Relaxed structures: Rh5AuIn4

In Rh5AuIn4, one Rh atom in 20 (next to 8 In and 6 Rh) was replaced by Pd or Ag. All runs used one cell of 40 atoms, in which the atoms and the lattice relaxed.

Pd substituting for Rh (next to 8 In and 6 Rh) in Rh5AuIn4 (P4/mmm), 1 in 20, relaxed in r2SCAN:
{"group": "I4mm", "cell": {"a": 6.425, "c": 31.7}, "sites": [["Au", "8c", 0.2481, 0.2481, 0.2501], ["In", "8c", 0.2475, 0.2475, 0.653], ["In", "8c", 0.2482, 0.2482, 0.5503], ["In", "8c", 0.2495, 0.2495, 0.8474], ["In", "8c", 0.2495, 0.2495, 0.9492], ["Pd", "2a", 0, 0, 0.1003], ["Rh", "2a", 0, 0, 0.0005], ["Rh", "2a", 0, 0, 0.1977], ["Rh", "2a", 0, 0, 0.302], ["Rh", "2a", 0, 0, 0.4002], ["Rh", "2a", 0, 0, 0.4991], ["Rh", "2a", 0, 0, 0.5999], ["Rh", "2a", 0, 0, 0.7], ["Rh", "2a", 0, 0, 0.8008], ["Rh", "2a", 0, 0, 0.9], ["Rh", "4b", 0, 0.5, 0.0001], ["Rh", "4b", 0, 0.5, 0.0996], ["Rh", "4b", 0, 0.5, 0.1983], ["Rh", "4b", 0, 0.5, 0.3015], ["Rh", "4b", 0, 0.5, 0.4003]]}

Pd substituting for Rh (next to 8 In and 6 Rh) in Rh5AuIn4 (P4/mmm), 1 in 20, relaxed in PBEsol:
{"group": "I4mm", "cell": {"a": 6.399, "c": 31.441}, "sites": [["Au", "8c", 0.2481, 0.2481, 0.2501], ["In", "8c", 0.2476, 0.2476, 0.6531], ["In", "8c", 0.2484, 0.2484, 0.5504], ["In", "8c", 0.2495, 0.2495, 0.8472], ["In", "8c", 0.2495, 0.2495, 0.9491], ["Pd", "2a", 0, 0, 0.1006], ["Rh", "2a", 0, 0, 0.0005], ["Rh", "2a", 0, 0, 0.1985], ["Rh", "2a", 0, 0, 0.3013], ["Rh", "2a", 0, 0, 0.3999], ["Rh", "2a", 0, 0, 0.4992], ["Rh", "2a", 0, 0, 0.6001], ["Rh", "2a", 0, 0, 0.7007], ["Rh", "2a", 0, 0, 0.8001], ["Rh", "2a", 0, 0, 0.8997], ["Rh", "4b", 0, 0.5, 0.0001], ["Rh", "4b", 0, 0.5, 0.0999], ["Rh", "4b", 0, 0.5, 0.199], ["Rh", "4b", 0, 0.5, 0.3008], ["Rh", "4b", 0, 0.5, 0.4]]}

Ag substituting for Rh (next to 8 In and 6 Rh) in Rh5AuIn4 (P4/mmm), 1 in 20, relaxed in r2SCAN:
{"group": "I4mm", "cell": {"a": 6.453, "c": 31.606}, "sites": [["Ag", "2a", 0, 0, 0.1014], ["Au", "8c", 0.2449, 0.2449, 0.2503], ["In", "8c", 0.2428, 0.2428, 0.6539], ["In", "8c", 0.245, 0.245, 0.5495], ["In", "8c", 0.2486, 0.2486, 0.9489], ["In", "8c", 0.2487, 0.2487, 0.8472], ["Rh", "2a", 0, 0, 0.0016], ["Rh", "2a", 0, 0, 0.1959], ["Rh", "2a", 0, 0, 0.3028], ["Rh", "2a", 0, 0, 0.4001], ["Rh", "2a", 0, 0, 0.4977], ["Rh", "2a", 0, 0, 0.5999], ["Rh", "2a", 0, 0, 0.7025], ["Rh", "2a", 0, 0, 0.7999], ["Rh", "2a", 0, 0, 0.8997], ["Rh", "4b", 0, 0.5, 0.0994], ["Rh", "4b", 0, 0.5, 0.1987], ["Rh", "4b", 0, 0.5, 0.3014], ["Rh", "4b", 0, 0.5, 0.4001], ["Rh", "4b", 0, 0.5, 0.4998]]}

Ag substituting for Rh (next to 8 In and 6 Rh) in Rh5AuIn4 (P4/mmm), 1 in 20, relaxed in PBEsol:
{"group": "I4mm", "cell": {"a": 6.425, "c": 31.349}, "sites": [["Ag", "2a", 0, 0, 0.1016], ["Au", "8c", 0.2449, 0.2449, 0.2503], ["In", "8c", 0.2431, 0.2431, 0.654], ["In", "8c", 0.2453, 0.2453, 0.5497], ["In", "8c", 0.2487, 0.2487, 0.9489], ["In", "8c", 0.2487, 0.2487, 0.8471], ["Rh", "2a", 0, 0, 0.0015], ["Rh", "2a", 0, 0, 0.1967], ["Rh", "2a", 0, 0, 0.3022], ["Rh", "2a", 0, 0, 0.3998], ["Rh", "2a", 0, 0, 0.4978], ["Rh", "2a", 0, 0, 0.6001], ["Rh", "2a", 0, 0, 0.703], ["Rh", "2a", 0, 0, 0.7992], ["Rh", "2a", 0, 0, 0.8994], ["Rh", "4b", 0, 0.5, 0.0997], ["Rh", "4b", 0, 0.5, 0.1994], ["Rh", "4b", 0, 0.5, 0.3007], ["Rh", "4b", 0, 0.5, 0.3999], ["Rh", "4b", 0, 0.5, 0.4999]]}
